Crystal record: HgInAl (F-43m)

This crystal was derived from AuInAl (F-43m; itself made from AuAl2 by substitution) by replacing Au by Hg.

How was it computed?
VASP relaxed the cell in PBE, with PBE PAW potentials (Al, In_d, Hg), a 500 eV cutoff, Gaussian smearing of 0.1 eV. A copy was also relaxed with the machine-learned potential SevenNet-0, SCAN (GPAW) and PBEsol (GPAW).

Computing times, on virtual CPUs of a shared server
Method | k-points | One run
PBE (VASP) | 10×10×10 | not given
PBEsol (GPAW) | 10×10×10 | 62 s on 4 CPUs
SCAN (GPAW) | 10×10×10 | 2.2 min on 8 CPUs
SevenNet-0 | n/a | under 1 s on 1 CPU
One run is the wall time to compute the 3-atom cell from scratch, at fixed geometry with those k-points, plus any analysis of its bands, orbitals and charges, which differs between methods.

A machine-learned potential finds that this structure, once disturbed, distorts and gains at least 85 meV per atom. The density of states is a broadened average over interpolated bands, and can be 20% or more from the value at the Fermi level itself. The Fermi velocity is from interpolated bands, which at times puts it 10 to 20% too low.

What does the calculation predict?
Formation energy (eV/atom): PBE gives 0.166, SevenNet-0 gives 0.145
Volume per atom (Å³): PBE gives 25.24, SevenNet-0 gives 25.61, SCAN gives 23.04, PBEsol gives 23.66
Bulk modulus (GPa): PBE gives 41
Density of states at E_F (states/eV per atom): PBE gives 0.37, SCAN gives 0.28, PBEsol gives 0.34
Shear modulus (GPa): PBE gives 4
Debye temperature from elasticity (K): PBE gives 83
Highest phonon at Γ (cm⁻¹): PBE gives 140, SevenNet-0 gives 115
Mean Fermi velocity (10⁵ m/s): PBE gives 10.9, SCAN gives 12.2, PBEsol gives 11.4

It has no band gap in PBE.

What is known of its stability?
At 0 K, PBE finds no imaginary vibration at the zone centre, though SevenNet-0 finds almost no stiffness against one strain. In PBE it is unstable against its elements.

Where are the atoms?
The crystal is cubic (F-43m). Its primitive cell in POSCAR format:
HgInAl
1.0
0 3.3577 3.3577
3.3577 0 3.3577
3.3577 3.3577 0
Al In Hg
1 1 1
Direct
0.75 0.75 0.75
0.25 0.25 0.25
0 0 0